Relaxed structures: LaInZnTe3

In LaInZnTe3, one Zn atom in 6 was replaced by B, Al or Bi. All runs used one cell of 36 atoms, in which the atoms and the lattice relaxed.

LaInZnTe3 (Cmcm), relaxed in r2SCAN (our DFT code):
{"group": "Cmcm", "cell": {"a": 4.471, "b": 15.212, "c": 12.115}, "sites": [["In", "4c", 0, 0.2427, 0.75], ["La", "4a", 0, 0, 0], ["Te", "4c", 0, 0.0743, 0.25], ["Te", "8f", 0, 0.3606, 0.0754], ["Zn", "4c", 0, 0.4666, 0.25]]}

LaInZnTe3 (Cmcm), relaxed in r2SCAN+SOC (our DFT code):
{"group": "Cmcm", "cell": {"a": 4.471, "b": 15.219, "c": 12.108}, "sites": [["In", "4c", 0, 0.2425, 0.75], ["La", "4a", 0, 0, 0], ["Te", "4c", 0, 0.0745, 0.25], ["Te", "8f", 0, 0.3606, 0.0754], ["Zn", "4c", 0, 0.4668, 0.25]]}

LaInZnTe3 (Cmcm), relaxed in rev-vdW-DF2 (CP2K):
{"group": "Cmcm", "cell": {"a": 4.483, "b": 15.057, "c": 12.005}, "sites": [["In", "4c", 0, 0.2467, 0.75], ["La", "4a", 0, 0, 0], ["Te", "4c", 0, 0.076, 0.25], ["Te", "8f", 0, 0.3557, 0.0691], ["Zn", "4c", 0, 0.4616, 0.25]]}

B substituting for Zn in LaInZnTe3 (Cmcm), 1 in 6, relaxed in r2SCAN (our DFT code):
{"group": "Amm2", "cell": {"a": 12.177, "b": 13.406, "c": 15.082}, "sites": [["B", "2a", 0, 0, 0.7965], ["In", "2a", 0, 0, 0.0943], ["In", "2b", 0.5, 0, 0.5745], ["In", "4d", 0, 0.1729, 0.5887], ["In", "4e", 0.5, 0.1649, 0.0772], ["La", "4c", 0.2476, 0, 0.3326], ["La", "8f", 0.2527, 0.1689, 0.8348], ["Te", "2a", 0, 0, 0.4052], ["Te", "2b", 0.5, 0, 0.2597], ["Te", "4c", 0.1526, 0, 0.7036], ["Te", "4c", 0.3264, 0, 0.9743], ["Te", "4d", 0, 0.1443, 0.8919], ["Te", "4e", 0.5, "1/6", 0.7591], ["Te", "8f", 0.1744, 0.168, 0.1924], ["Te", "8f", 0.3261, 0.1651, 0.4748], ["Zn", "2b", 0.5, 0, 0.868], ["Zn", "4d", 0, 0.1717, 0.3011], ["Zn", "4e", 0.5, 0.1656, 0.368]]}

B substituting for Zn in LaInZnTe3 (Cmcm), 1 in 6, relaxed in PBEsol (our DFT code):
{"group": "Amm2", "cell": {"a": 11.889, "b": 13.138, "c": 14.568}, "sites": [["B", "2a", 0, 0, 0.7964], ["In", "2a", 0, 0, 0.0948], ["In", "2b", 0.5, 0, 0.5771], ["In", "4d", 0, 0.1736, 0.5835], ["In", "4e", 0.5, 0.1656, 0.079], ["La", "4c", 0.2478, 0, 0.3318], ["La", "8f", 0.2536, 0.1692, 0.8355], ["Te", "2a", 0, 0, 0.4085], ["Te", "2b", 0.5, 0, 0.2554], ["Te", "4c", 0.1532, 0, 0.6992], ["Te", "4c", 0.3242, 0, 0.9806], ["Te", "4d", 0, 0.1426, 0.8964], ["Te", "4e", 0.5, 0.1667, 0.755], ["Te", "8f", 0.1769, 0.1687, 0.1861], ["Te", "8f", 0.3237, 0.1643, 0.481], ["Zn", "2b", 0.5, 0, 0.8689], ["Zn", "4d", 0, 0.1728, 0.2997], ["Zn", "4e", 0.5, 0.1652, 0.3689]]}

B substituting for Zn in LaInZnTe3 (Cmcm), 1 in 6, relaxed in HSE06 (our DFT code):
{"group": "Amm2", "cell": {"a": 12.166, "b": 13.4, "c": 15.264}, "sites": [["B", "2a", 0, 0, 0.7973], ["In", "2a", 0, 0, 0.0963], ["In", "2b", 0.5, 0, 0.5724], ["In", "4d", 0, 0.1733, 0.5907], ["In", "4e", 0.5, 0.1645, 0.0751], ["La", "4c", 0.2473, 0, 0.3334], ["La", "8f", 0.253, 0.1688, 0.8342], ["Te", "2a", 0, 0, 0.407], ["Te", "2b", 0.5, 0, 0.2599], ["Te", "4c", 0.1512, 0, 0.7062], ["Te", "4c", 0.3258, 0, 0.9717], ["Te", "4d", 0, 0.1411, 0.8916], ["Te", "4e", 0.5, 0.1667, 0.7585], ["Te", "8f", 0.175, 0.1675, 0.195], ["Te", "8f", 0.3251, 0.1656, 0.4726], ["Zn", "2b", 0.5, 0, 0.8663], ["Zn", "4d", 0, 0.1725, 0.3027], ["Zn", "4e", 0.5, 0.1656, 0.3668]]}

Al substituting for Zn in LaInZnTe3 (Cmcm), 1 in 6, relaxed in r2SCAN (our DFT code):
{"group": "Amm2", "cell": {"a": 12.148, "b": 13.496, "c": 15.134}, "sites": [["Al", "2a", 0, 0, 0.801], ["In", "2a", 0, 0, 0.0969], ["In", "2b", 0.5, 0, 0.5737], ["In", "4d", 0, 0.1747, 0.5932], ["In", "4e", 0.5, 0.1651, 0.0753], ["La", "4c", 0.2483, 0, 0.3324], ["La", "8f", 0.2532, 0.1692, 0.8345], ["Te", "2a", 0, 0, 0.4072], ["Te", "2b", 0.5, 0, 0.2592], ["Te", "4c", 0.1715, 0, 0.6944], ["Te", "4c", 0.326, 0, 0.9726], ["Te", "4d", 0, 0.1643, 0.9041], ["Te", "4e", 0.5, 0.1669, 0.7586], ["Te", "8f", 0.1743, 0.1673, 0.1922], ["Te", "8f", 0.3261, 0.1655, 0.4735], ["Zn", "2b", 0.5, 0, 0.8663], ["Zn", "4d", 0, 0.1637, 0.3002], ["Zn", "4e", 0.5, 0.1656, 0.3667]]}

Al substituting for Zn in LaInZnTe3 (Cmcm), 1 in 6, relaxed in PBEsol (our DFT code):
{"group": "Amm2", "cell": {"a": 11.82, "b": 13.174, "c": 14.678}, "sites": [["Al", "2a", 0, 0, 0.7995], ["In", "2a", 0, 0, 0.0925], ["In", "2b", 0.5, 0, 0.575], ["In", "4d", 0, 0.1718, 0.5892], ["In", "4e", 0.5, 0.1652, 0.0777], ["La", "4c", 0.2493, 0, 0.333], ["La", "8f", 0.2536, 0.1685, 0.8347], ["Te", "2a", 0, 0, 0.4125], ["Te", "2b", 0.5, 0, 0.2555], ["Te", "4c", 0.1748, 0, 0.6876], ["Te", "4c", 0.3239, 0, 0.9789], ["Te", "4d", 0, 0.1651, 0.9096], ["Te", "4e", 0.5, 0.1663, 0.7534], ["Te", "8f", 0.177, 0.1673, 0.1871], ["Te", "8f", 0.3232, 0.1659, 0.4798], ["Zn", "2b", 0.5, 0, 0.8666], ["Zn", "4d", 0, 0.1641, 0.2988], ["Zn", "4e", 0.5, 0.1665, 0.3677]]}

Al substituting for Zn in LaInZnTe3 (Cmcm), 1 in 6, relaxed in HSE06 (our DFT code):
{"group": "Amm2", "cell": {"a": 12.116, "b": 13.507, "c": 15.333}, "sites": [["Al", "2a", 0, 0, 0.8031], ["In", "2a", 0, 0, 0.098], ["In", "2b", 0.5, 0, 0.5708], ["In", "4d", 0, 0.174, 0.5952], ["In", "4e", 0.5, 0.165, 0.073], ["La", "4c", 0.2486, 0, 0.3329], ["La", "8f", 0.2536, 0.1693, 0.8342], ["Te", "2a", 0, 0, 0.4083], ["Te", "2b", 0.5, 0, 0.2589], ["Te", "4c", 0.171, 0, 0.6976], ["Te", "4c", 0.3252, 0, 0.9698], ["Te", "4d", 0, 0.1633, 0.9048], ["Te", "4e", 0.5, 0.1669, 0.7577], ["Te", "8f", 0.1751, 0.167, 0.1952], ["Te", "8f", 0.3253, 0.1658, 0.4711], ["Zn", "2b", 0.5, 0, 0.8639], ["Zn", "4d", 0, 0.1641, 0.3021], ["Zn", "4e", 0.5, 0.1657, 0.3645]]}

Bi substituting for Zn in LaInZnTe3 (Cmcm), 1 in 6, relaxed in r2SCAN (our DFT code):
36
Lattice="6.7732 7.4774 0 -6.77 7.4745 0 0 0 12.2044" pbc="T T T"
Te -4.518 5.263 0.12
Te -0.019 5.379 0.951
Te 4.525 5.38 0.951
Te -0.208 1.259 3.05
In 2.255 3.784 3.05
In -1.978 3.92 3.05
Bi -4.518 6.049 3.05
Zn 0.078 7.039 3.05
Zn 4.428 7.04 3.05
Te 2.252 8.641 3.05
Te -2.06 8.735 3.05
In -0.284 11.394 3.05
Te -0.019 5.379 5.148
Te 4.525 5.38 5.148
Te -4.518 5.263 5.979
La -0.003 0.045 6.109
La -2.265 7.521 6.109
La 2.253 7.482 6.105
Te -4.519 9.625 7.021
Te 0.025 9.566 7.032
Te 4.48 9.566 7.032
In -0.04 3.647 9.152
Te 2.253 6.347 9.152
Te -2.232 6.425 9.152
Zn -4.516 8.024 9.152
Zn 0.021 7.981 9.152
Zn 4.486 7.982 9.152
In -2.211 11.124 9.152
In 2.257 11.23 9.152
Te -0.03 13.901 9.152
Te -4.519 9.625 11.283
Te 0.025 9.566 11.272
Te 4.48 9.566 11.272
La -0.003 0.045 12.195
La -2.265 7.521 12.195
La 2.253 7.482 12.2

Bi substituting for Zn in LaInZnTe3 (Cmcm), 1 in 6, relaxed in PBEsol (our DFT code):
36
Lattice="6.6193 7.3121 0 -6.6205 7.3131 0 0 0 11.8319" pbc="T T T"
La 0.001 0.04 0.002
La -2.218 7.353 0.002
Te -4.419 5.094 0.059
Te -0.015 5.205 0.885
Te 4.417 5.205 0.885
Te -0.203 1.311 2.957
In 2.201 3.701 2.957
In -2.037 3.825 2.957
Bi -4.419 6.021 2.957
Zn 0.067 6.887 2.957
Zn 4.335 6.887 2.957
Te 2.201 8.536 2.957
Te -2.015 8.624 2.957
In -0.182 11.137 2.957
Te -0.015 5.205 5.028
Te 4.417 5.205 5.028
La 0.001 0.04 5.911
Te -4.419 5.094 5.855
La 2.201 7.319 5.916
La -2.218 7.353 5.911
Te 0.023 9.426 6.799
Te 4.38 9.425 6.799
Te -4.419 9.474 6.783
In -0.04 3.572 8.873
Te 2.201 6.139 8.873
Te -2.18 6.198 8.873
Zn -4.419 7.813 8.873
Zn 0.009 7.781 8.873
Zn 4.393 7.78 8.873
In -2.179 10.885 8.873
In 2.2 10.938 8.873
Te -0.038 13.511 8.873
Te 0.023 9.426 10.946
Te 4.38 9.425 10.946
Te -4.419 9.474 10.962
La 2.201 7.319 11.829

Bi substituting for Zn in LaInZnTe3 (Cmcm), 1 in 6, relaxed in r2SCAN+SOC (our DFT code):
36
Lattice="6.7703 7.4871 0 -6.7701 7.4869 0 0 0 12.2145" pbc="T T T"
Te -4.519 5.293 0.065
Te -0.032 5.388 0.955
Te 4.535 5.388 0.955
Te -0.209 1.26 3.052
In 2.252 3.792 3.052
In -1.947 3.89 3.052
Bi -4.519 5.929 3.052
Zn 0.074 7.052 3.052
Zn 4.429 7.052 3.052
Te 2.252 8.647 3.052
Te -2.058 8.747 3.052
In -0.319 11.378 3.052
Te -0.032 5.388 5.149
Te 4.535 5.388 5.149
Te -4.519 5.293 6.04
La 0.005 0.058 6.115
La -2.272 7.545 6.115
La 2.252 7.488 6.11
Te 0.033 9.581 7.034
Te 4.471 9.581 7.034
Te -4.518 9.656 7.03
In -0.06 3.655 9.16
Te 2.252 6.357 9.16
Te -2.224 6.451 9.16
Zn -4.519 8.046 9.16
Zn 0.026 8.001 9.16
Zn 4.477 8.001 9.16
In -2.207 11.142 9.16
In 2.252 11.265 9.16
Te -0.042 13.938 9.16
Te 0.033 9.581 11.286
Te 4.471 9.581 11.286
Te -4.518 9.656 11.289
La 0.005 0.058 12.204
La -2.272 7.545 12.204
La 2.252 7.488 12.209

Bi substituting for Zn in LaInZnTe3 (Cmcm), 1 in 6, relaxed in HSE06 (our DFT code):
36
Lattice="6.7456 7.4958 0 -6.7463 7.4965 0 0 0 12.248" pbc="T T T"
Te -4.503 5.33 0.08
Te -0.05 5.399 0.96
Te 4.537 5.399 0.959
Te -0.158 1.235 3.061
In 2.242 3.832 3.061
In -1.933 3.898 3.061
Bi -4.502 5.956 3.061
Zn 0.061 7.062 3.061
Zn 4.426 7.062 3.061
Te -2.102 8.73 3.061
Te 2.243 8.65 3.061
In -0.327 11.394 3.061
Te -0.05 5.399 5.162
Te 4.537 5.399 5.162
Te -4.503 5.33 6.042
La 0.014 0.067 6.148
La 2.243 7.485 6.129
La -2.272 7.563 6.148
Te 0.044 9.58 7.044
Te 4.443 9.58 7.044
Te -4.502 9.671 7.055
In -0.067 3.645 9.185
Te -2.22 6.45 9.185
Te 2.244 6.354 9.185
Zn -4.503 8.044 9.185
Zn 0.027 8.007 9.185
Zn 4.459 8.006 9.185
In -2.197 11.141 9.185
In 2.242 11.309 9.185
Te -0.039 13.947 9.185
Te 0.044 9.58 11.326
Te 4.443 9.58 11.326
Te -4.502 9.671 11.314
La 0.014 0.067 12.222
La 2.243 7.485 12.241
La -2.272 7.563 12.221
